Relaxed structures: Y2Sc3N5

In Y2Sc3N5, every Sc atom was replaced by Al or In. Each began in the structure of Y2Sc3N5, and the atoms and the lattice relaxed within its symmetry.

Y2Al3N5 (R-3m), relaxed in PBEsol (VASP):
{"group": "R-3m", "cell": {"a": 3.127, "c": 37.833}, "sites": [["Al", "3a", 0, 0, 0], ["Al", "6c", 0, 0, 0.1972], ["N", "3b", 0, 0, 0.5], ["N", "6c", 0, 0, 0.1068], ["N", "6c", 0, 0, 0.3039], ["Y", "6c", 0, 0, 0.4015]]}

Y2In3N5 (R-3m), held on the lattice of Y2Sc3N5, relaxed in PBEsol (VASP):
{"group": "R-3m", "cell": {"a": 3.275, "c": 40.087}, "sites": [["In", "3a", 0, 0, 0], ["In", "6c", 0, 0, 0.1997], ["N", "3b", 0, 0, 0.5], ["N", "6c", 0, 0, 0.1006], ["N", "6c", 0, 0, 0.3003], ["Y", "6c", 0, 0, 0.4002]]}
